Relaxed structures: LiNbO3

In LiNbO3, a fraction x of the Nb atoms was replaced by Ta. Every composition used one cell of 10 atoms with 2 of these sites, and the atoms and the lattice relaxed.

LiTaO3 (P4mm), relaxed in PBEsol (VASP):
{"group": "P4mm", "cell": {"a": 3.927, "c": 3.997}, "sites": [["Li", "1b", 0.5, 0.5, 0.716], ["O", "1a", 0, 0, 0.4333], ["O", "2c", 0, 0.5, 0.9063], ["Ta", "1a", 0, 0, 0.973]]}
